Monoclinic Na4TiVF10 from first principles

This crystal was derived from Rb2TiF5 (C2/m) by replacing 50% of the Ti by V in an ordered pattern, then replacing Rb by Na.

Structure relaxed by PBEsol in the program Quantum ESPRESSO. Relaxed separately: the machine-learned potential MACE-MPA-0.

Computing times, on virtual CPUs of a shared Intel Xeon server
Method | k-points | One run
PBEsol (Quantum ESPRESSO) | 4×4×4 | 9.3 min on 8 CPUs
r2SCAN (VASP) | 4×4×4 | not given
MACE-MPA-0 | n/a | 1 s on 1 CPU
One run is the wall time to compute the 16-atom cell from scratch, at fixed geometry with those k-points, plus any analysis of its bands, orbitals and charges, which differs between methods.

PBEsol often misses the gap of magnetic compounds like this one. The spins were started parallel, and another order may lie lower.

The crystal is monoclinic (C2/m). Its primitive cell in extended XYZ format, in Å:
16
Lattice="5.9354 1.9047 0.0596 3.3582 -1.9047 4.8943 2.5774 -3.8133 -4.8352" pbc="T T T"
F 6 -3.804 -0.063
F 5.871 -0.009 0.181
F 3.206 -3.75 -2.962
F 6.542 -1.98 1.883
F 5.329 -1.833 -1.765
F 8.665 -0.063 3.08
F 7.788 -1.833 -0.454
F 1.906 -0.063 -0.523
F 9.965 -3.75 0.641
F 4.083 -1.98 0.573
V 0 0 0
Ti 5.935 -1.907 0.059
Na 2.923 0 1.558
Na 8.911 -1.907 1.645
Na 2.96 -1.907 -1.527
Na 6.371 0 3.396

Na has 6 F at 2.32 to 2.50 Å; Ti has 6 F at 1.90 to 1.92 Å; V has 6 F at 1.92 to 1.98 Å.

Property | Method and value
Formation energy (eV/atom) | PBEsol gives −2.952
Spin moment per atom (μB) | PBEsol gives 0.19
Volume per atom (Å³) | PBEsol gives 13.75, MACE-MPA-0 gives 14.70
Bulk modulus (GPa) | MACE-MPA-0 gives 36

It has no band gap in PBEsol. PBEsol+DMFT in the program w2dynamics has no result, as it moved more charge than its fixed density allows.

At 0 K, MACE-MPA-0 finds no imaginary vibration at the zone centre.